Computed properties of BeGePAs (R3m)

The starting structure is that of GaAs (F-43m), with half of the As replaced by P and Ga replaced by equal parts of Be and Ge in one ordered arrangement.

How was it computed?
GPAW relaxed the cell in PBEsol, with GPAW's PBE PAW data sets, plane waves to 350 eV, Gaussian smearing of 0.1 eV. A copy was also relaxed with the machine-learned potential PET-OMat-S.

Computing times, on virtual CPUs of a shared server
Method | k-points | One run
PBEsol (GPAW) | 11×11×11 | 98 s on 2 CPUs
r2SCAN+D3(BJ) (GPAW) | 11×11×11 | 6.2 min on 2 CPUs
PET-OMat-S | n/a | under 1 s on 1 CPU
One run is the wall time to compute the 4-atom cell from scratch, at fixed geometry with those k-points, plus any analysis of its bands, orbitals and charges, which differs between methods.

The density of states is a broadened average over interpolated bands, and can be 20% or more from the value at the Fermi level itself. The formation energy's elemental references include orthorhombic P.

Where are the atoms?
The crystal is trigonal (R3m). Its primitive cell in fractional coordinates:
a, b, c = 3.752, 3.752, 6.432 Å; α, β, γ = 90°, 106.96°, 120°
Be 0.0097 0.5048 0.5145
P 0.7704 0.3852 0.1557
Ge 0.9913 0.9956 0.9869
As 0.7286 0.8643 0.5929

What is known of its stability?
At 0 K, PBEsol finds no imaginary vibration at the zone centre.

What does the calculation predict?
Formation energy (eV/atom): PBEsol gives −0.146, PET-OMat-S gives −0.153
Volume per atom (Å³): PBEsol gives 18.46, PET-OMat-S gives 18.94
Bulk modulus (GPa): PBEsol gives 81, PET-OMat-S gives 72
Density of states at E_F (states/eV per atom): PBEsol gives 0.08
Shear modulus (GPa): PBEsol gives 51, PET-OMat-S gives 48
Highest phonon at Γ (cm⁻¹): PBEsol gives 549, PET-OMat-S gives 532

It has no band gap in PBEsol.